Relaxed structures: Ga

In pure Ga, every Ga atom was replaced by Al or In. Each began in the structure of Ga, and the atoms and the lattice relaxed within its symmetry.

Ga (I-43d), unstable to distortion according to a learned potential, relaxed in PBEsol (Quantum ESPRESSO):
{"group": "I-43d", "cell": {"a": 5.948}, "sites": [["Ga", "12a", 0, 0.25, 0.375]]}

Al (I-43d), unstable to distortion according to a learned potential, relaxed in r2SCAN (VASP):
{"group": "I-43d", "cell": {"a": 5.903}, "sites": [["Al", "12b", 0, 0.25, 0.875]]}

Al (I-43d), unstable to distortion according to a learned potential, relaxed in PBEsol (Quantum ESPRESSO):
{"group": "I-43d", "cell": {"a": 5.925}, "sites": [["Al", "12b", 0, 0.25, 0.875]]}

In (I-43d), relaxed in PBEsol (Quantum ESPRESSO):
{"group": "I-43d", "cell": {"a": 6.752}, "sites": [["In", "12b", 0, 0.25, 0.875]]}
